Monoclinic NbSnPt2S8 from first principles

This crystal was modelled from TiSnPt2S8 (P2/m; itself made from SnS2 by substitution) by replacing Ti by Nb.

Our DFT code relaxed the cell in r2SCAN+rVV10, with our DFT code's soft PAW datasets, plane waves to 500 eV, Gaussian smearing of 0.1 eV. That geometry also served for the hybrid HSE06 (our DFT code). A copy was also relaxed with rVV10 (our DFT code).

Computing times, on virtual CPUs of a shared AMD EPYC server
Method | k-points | One run
r2SCAN+rVV10 (our DFT code) | 5×9×3 | 84 s on 1 CPU
rVV10 (our DFT code) | 5×9×3 | 49 s on 1 CPU
revTPSS (VASP) | 5×9×3 | not given
HSE06 (our DFT code) | 5×9×3 | 63 s on 6 CPUs
PBEsol+DMFT (w2dynamics) | 10×6×4 | not given
One run is the wall time to compute the 12-atom cell from scratch, at fixed geometry with those k-points, plus any analysis of its bands, orbitals and charges, which differs between methods. DMFT's k-points and times are for primitive cells, which can have fewer atoms, and one run covers its bands and all the iterations of its loop.

The formation energy's elemental references include the S8 molecule. HSE06 tends to make a metal's bands too wide and its moments too large, so a GGA is often nearer to measurement. The density of states is a broadened average over interpolated bands, and can be 20% or more from the value at the Fermi level itself.

The crystal is monoclinic (P2/m). Its primitive cell in extended XYZ format, in Å:
12
Lattice="6.2795 0 0.0281 0 3.5359 0 0.0344 0 10.9902" pbc="T T T"
S 1.057 1.768 1.217
S 2.165 0 4.056
S 1.168 1.768 6.953
S 2.118 0 9.788
S 4.196 0 1.23
S 5.146 1.768 4.065
S 4.149 0 6.962
S 5.257 1.768 9.801
Nb 3.157 1.768 5.509
Sn 0.017 0 5.495
Pt 0 0 0
Pt 3.14 1.768 0.014

Property | r2SCAN+rVV10 | HSE06 | rVV10
Formation energy (eV/atom) | −0.683 | n/a | −0.616
Volume per atom (Å³) | 20.34 | n/a | 20.80
Bulk modulus (GPa) | 44 | n/a | 45
Density of states within 0.4 eV of E_F (states/eV per atom) | 0.20 | 0.16 | 0.24
Shear modulus (GPa) | 30 | n/a | 28

It has no band gap in r2SCAN+rVV10, and the states at the Fermi level are mainly Nb d and S p. It has none in HSE06 either. Local-orbital LDA in the program SIESTA disagrees on the volume per atom, giving 18.48 Å³. The tight-binding model GFN1-xTB has no result, as it relaxes the crystal to another structure. Dynamical mean-field theory (PBEsol+DMFT in w2dynamics; U = 3 eV and J = 0.48 eV on Nb d; a static U of 3 eV on S p) describes the paramagnet at 600 K. Such results depend on U and J, and some true Mott insulators stay metals. The paramagnet is a Fermi liquid. It has a mass enhancement of 1.2 and no large unscreened d moment.

At 0 K, rVV10 finds a vibration that is very soft or unstable.